Monoclinic TaRe3 from first principles

This crystal was built from TaMo3 (P2/m; itself made from Mo by substitution) by replacing Mo by Re.

The geometry is from r2SCAN (our DFT code, 500 eV cutoff) under symmetry constraints. Values from PBEsol (our DFT code) follow a separate relaxation.

Computing times, on virtual CPUs of a shared AMD EPYC server
Method | k-points | One run
r2SCAN (our DFT code) | 14×9×7 | 54 s on 1 CPU
PBEsol (our DFT code) | 14×9×7 | 35 s on 1 CPU
MS-PBEl (VASP) | 14×9×7 | not given
SCAN (VASP) | 14×9×7 | not given
HSE06 (our DFT code) | 11×7×6 | 72 s on 2 CPUs
One run is the wall time to compute the 4-atom cell from scratch, at fixed geometry with those k-points, plus any analysis of its bands, orbitals and charges, which differs between methods.

A machine-learned potential finds that this structure, once disturbed, distorts and gains at least 11 meV per atom. The plasma energy is the unscreened one, from the bands' slopes on the Fermi surface, which was sampled on a fine grid of its own, and not on the k-mesh. It is not the plasmon's energy, which is shifted by transitions between bands. Among metals that have been measured, Drude fits to optical data mostly come within 10% of such values for simple and noble metals. They are up to about 40% lower for transition metals and their compounds, and lower still for strongly correlated ones. The mean over directions is a root mean square. Spin-orbit coupling can matter with Re and Ta: in tests on metals with 5d elements, it lowered the plasma energy by 5% typically and 17% at most. The product ρλ of resistivity and mean free path follows from the Fermi surface alone, which was sampled on a fine grid of its own, and not on the k-mesh. It assumes one mean free path λ for all electrons, and gives neither ρ nor λ by itself. The smaller it is, the less resistivity a thin film's or wire's surfaces add. As a guide to real films it is rough: among metals that have been measured, fits to resistivity against thickness match it for some, and are larger for most, at times tenfold. The mean over directions is a harmonic one. Spin-orbit coupling can matter with Re and Ta: in tests on W and Pt, it raised ρλ by 10 to 25%.

Property | Method and value
Formation energy (eV/atom) | r2SCAN gives −0.036, PBEsol gives 0.026
Volume per atom (Å³) | r2SCAN gives 15.45, PBEsol gives 15.26
Drude plasma energy (mean over directions), in eV | r2SCAN gives 7.76, PBEsol gives 7.58
Resistivity times mean free path, ρλ (mean over directions), in 10⁻¹⁶ Ω m² | r2SCAN gives 5.70, PBEsol gives 5.71

It has no band gap in r2SCAN, and the states at the Fermi level are mainly Re d. It has none in HSE06 either.

At 0 K, PBEsol finds no imaginary vibration at the zone centre.

The crystal is monoclinic, P2/m (No. 10), with a = 2.738 Å, b = 4.422 Å, c = 5.192 Å, β = 100.5°. Its sites are Re 2m (0.232, 0, 0.247), 1e (1/2, 1/2, 0); Ta 1f (0, 1/2, 1/2).